Relaxed structures: Cs2Cd2Br3Cl3

In Cs2Cd2Br3Cl3, every Cl atom was replaced by F or I. Each began in the structure of Cs2Cd2Br3Cl3, and the atoms and the lattice relaxed within its symmetry.

Cs2Cd2Br3Cl3 (R-3m), relaxed in PBEsol (VASP):
{"group": "R-3m", "cell": {"a": 7.57, "c": 18.531}, "sites": [["Br", "9e", 0, 0.5, 0], ["Cd", "6c", 0, 0, 0.2441], ["Cl", "9d", 0, 0.5, 0.5], ["Cs", "3a", 0, 0, 0], ["Cs", "3b", 0, 0, 0.5]]}

Cs2Cd2Br3Cl3 (R-3m), relaxed in LDA (GPAW):
{"group": "R-3m", "cell": {"a": 7.428, "c": 18.172}, "sites": [["Br", "9e", 0, 0.5, 0], ["Cd", "6c", 0, 0, 0.2439], ["Cl", "9d", 0, 0.5, 0.5], ["Cs", "3a", 0, 0, 0], ["Cs", "3b", 0, 0, 0.5]]}

Cs2Cd2Br3Cl3 (R-3m), relaxed in LAK (VASP):
{"group": "R-3m", "cell": {"a": 7.713, "c": 18.865}, "sites": [["Br", "9e", 0, 0.5, 0], ["Cd", "6c", 0, 0, 0.244], ["Cl", "9d", 0, 0.5, 0.5], ["Cs", "3a", 0, 0, 0], ["Cs", "3b", 0, 0, 0.5]]}

Cs2Cd2Br3F3 (R-3m), unstable to distortion according to a learned potential, relaxed in LDA (GPAW):
{"group": "R-3m", "cell": {"a": 6.961, "c": 16.823}, "sites": [["Br", "9e", 0, 0.5, 0], ["Cd", "6c", 0, 0, 0.2256], ["Cs", "3a", 0, 0, 0], ["Cs", "3b", 0, 0, 0.5], ["F", "9d", 0, 0.5, 0.5]]}

Cs2Cd2I3Br3 (R-3m), unstable to distortion according to a learned potential, relaxed in LDA (GPAW):
{"group": "R-3m", "cell": {"a": 7.928, "c": 19.319}, "sites": [["Br", "9e", 0, 0.5, 0], ["Cd", "6c", 0, 0, 0.2578], ["Cs", "3a", 0, 0, 0], ["Cs", "3b", 0, 0, 0.5], ["I", "9d", 0, 0.5, 0.5]]}
